Crystal record: Y3Sc2GaN6 (Cmmm)

Y3Sc2GaN6 was modelled from Y3Sc2InN6 (Cmmm; itself made from ScN by substitution) by replacing In by Ga.

HSE06: hybrid DFT (VASP), gave the structure
r2SCAN: meta-GGA DFT (VASP), relaxed for itself
PET-OMAD-S: machine-learned potential, relaxed for itself

Computing times, on virtual CPUs of a shared Intel Xeon server
Method | k-points | One run
HSE06 (VASP) | 3×3×3 | 12 min on 16 CPUs
r2SCAN (VASP) | 6×6×5 | 5.4 min on 2 CPUs
TPSS (VASP) | 6×6×5 | 11 min on 1 CPU
B3PW91 (VASP) | 3×3×3 | 7.2 min on 16 CPUs
PET-OMAD-S | n/a | under 1 s on 1 CPU
One run is the wall time to compute the 12-atom cell from scratch, at fixed geometry with those k-points, plus any analysis of its bands, orbitals and charges, which differs between methods. Semilocal runs correct the energies, forces and stresses of HSE06 (VASP) for a coarse k-mesh, and a single run's time leaves them out.

A machine-learned potential finds that this structure, once disturbed, distorts and gains at least 52 meV per atom. The HSE06 k-mesh is coarse, which can put its gap about 0.05 eV off. A review of the runs doubts the band gap from B3PW91 (VASP), as a threshold in the analysis may have set a very small gap to zero, or decided whether a gap counts as direct.

The crystal is orthorhombic (Cmmm). Its primitive cell in extended XYZ format, in Å:
12
Lattice="2.3484 -7.0211 0 2.3484 7.0211 0 0 0 4.6726" pbc="T T T"
N 2.348 0 2.336
N 0 0 0
N 2.348 -4.687 2.336
N 2.348 2.322 0
N 2.348 4.687 2.336
N 2.348 -2.322 0
Sc 2.348 4.714 0
Sc 2.348 -4.714 0
Y 2.348 -2.318 2.336
Y 0 0 2.336
Y 2.348 2.318 2.336
Ga 2.348 0 0

At 0 K, PBEsol in the program Quantum ESPRESSO finds it unstable, with imaginary vibration at the zone centre (down to 225i cm⁻¹).

Property | Method and value
Band gap (eV) | HSE06 gives 1.38, r2SCAN gives 0.76
Formation energy (eV/atom) | HSE06 gives −1.522, r2SCAN gives −1.630, PET-OMAD-S gives −1.527
Volume per atom (Å³) | HSE06 gives 12.84, r2SCAN gives 12.99, PET-OMAD-S gives 12.70
Bulk modulus (GPa) | r2SCAN gives 180, PET-OMAD-S gives 168
Harmonic-mean hole mass (m_e) | r2SCAN gives 0.33

In HSE06 the gap is indirect; the valence edge is mainly N p. Local-orbital LDA in the program SIESTA disagrees on the band gap, giving 0.25 eV. SG4 typically makes a semiconductor's gap 1.2 eV too narrow. SG4 in the program VASP disagrees on the band gap, giving 0.26 eV.